Relaxed structures: BP

In BP, a fraction x of the B atoms was replaced by Al. Every composition used one cell of 8 atoms with 4 of these sites, and the atoms and the lattice relaxed.

AlB3P4 (P-43m), relaxed in r2SCAN (GPAW):
{"group": "P-43m", "cell": {"a": 4.804}, "sites": [["Al", "1a", 0, 0, 0], ["B", "3c", 0, 0.5, 0.5], ["P", "4e", 0.2679, 0.2679, 0.7321]]}

Al3BP4 (P-43m), relaxed in r2SCAN (GPAW):
{"group": "P-43m", "cell": {"a": 5.258}, "sites": [["Al", "3d", 0, 0, 0.5], ["B", "1b", 0.5, 0.5, 0.5], ["P", "4e", 0.2732, 0.2732, 0.2732]]}
